Computed properties of YSc3GeBiTe2 (Pm)

This crystal was derived from Sc4GeBiTe2 (P2/m) by replacing 25% of the Sc by Y in an ordered pattern.

Structure relaxed by r2SCAN in a DFT program. Relaxed separately: PBEsol and the machine-learned potential PET-MAD-S 1.6.

Computing times, on virtual CPUs of a shared AMD EPYC server
Method | k-points | One run
r2SCAN | 6×10×6 | 4.2 min on 1 CPU
PBEsol | 6×10×6 | 2.4 min on 1 CPU
PET-MAD-S 1.6 | n/a | under 1 s on 1 CPU
One run is the wall time to compute the 8-atom cell from scratch, at fixed geometry with those k-points, plus any analysis of its bands, orbitals and charges, which differs between methods.

The density of states is a broadened average over interpolated bands, and can be 20% or more from the value at the Fermi level itself.

The crystal is monoclinic (Pm). Its primitive cell in POSCAR format:
YSc3GeBiTe2
1.0
7.2635 0 0.0233
0 4.1736 0
-2.3716 0 6.8658
Y Sc Ge Te Bi
1 3 1 2 1
Direct
0.2382 0 0.759
0.7681 0 0.2353
0.2169 0.5 0.2242
0.7795 0.5 0.7806
0.9964 0 0.0036
0.5089 0.5 0.0117
0.5047 0 0.4947
0.9872 0.5 0.491

Property | r2SCAN | PBEsol | PET-MAD-S 1.6
Formation energy (eV/atom) | −1.203 | −1.061 | −1.218
Volume per atom (Å³) | 26.05 | 25.01 | 26.10
Bulk modulus (GPa) | 66 | 68 | 60
Density of states within 0.4 eV of E_F (states/eV per atom) | 0.36 | 0.36 | n/a
Shear modulus (GPa) | 41 | 40 | 40
Debye temperature from elasticity (K) | 291 | 284 | 284

It has no band gap in r2SCAN, and the states at the Fermi level are mainly Sc d.

At 0 K, PBEsol finds no imaginary vibration at the zone centre. Its r2SCAN energy of mixing from Sc4GeBiTe2 and Y4GeBiTe2 in the P2/m structure is +17 meV/atom.